Crystal record: NaMg4Sc (F-43m)

The starting structure is that of CaMg2 (Fd-3m), with Ca replaced by equal parts of Na and Sc in one ordered arrangement.

Method
PBEsol: plane-wave DFT (VASP), gave the structure
SevenNet-0: machine-learned potential, relaxed for itself

Computing times, on virtual CPUs of a shared server
Method | k-points | One run
PBEsol (VASP) | 7×7×7 | 38 s on 1 CPU
SevenNet-0 | n/a | under 1 s on 1 CPU
One run is the wall time to compute the 6-atom cell from scratch, at fixed geometry with those k-points, plus any analysis of its bands, orbitals and charges, which differs between methods.

The density of states is a broadened average over interpolated bands, and can be 20% or more from the value at the Fermi level itself. PBEsol: This metal's shear constants change too much with the k-mesh or smearing to give. The k-mesh alone can make changes of about 3% in the density of states, so its trend here is hardly resolved.

Structure
Cubic, F-43m (No. 216), with a = 8.398 Å
Na 4b (0, 0, 1/2)
Mg 16e (0.124, 0.124, 0.124)
Sc 4d (1/4, 1/4, 3/4)

Stability
At 0 K, PBEsol finds no imaginary vibration at the zone centre. In PBEsol it is unstable against its elements.

Properties
Property | PBEsol | SevenNet-0
Formation energy (eV/atom) | 0.129 | 0.099
Volume per atom (Å³) | 24.68 | 25.48
Bulk modulus (GPa) | 34 | 36
Density of states at E_F (states/eV per atom) | 0.87 | n/a
Highest phonon at Γ (cm⁻¹) | 354 | 275

It has no band gap in PBEsol, and the states at the Fermi level are mainly Sc d.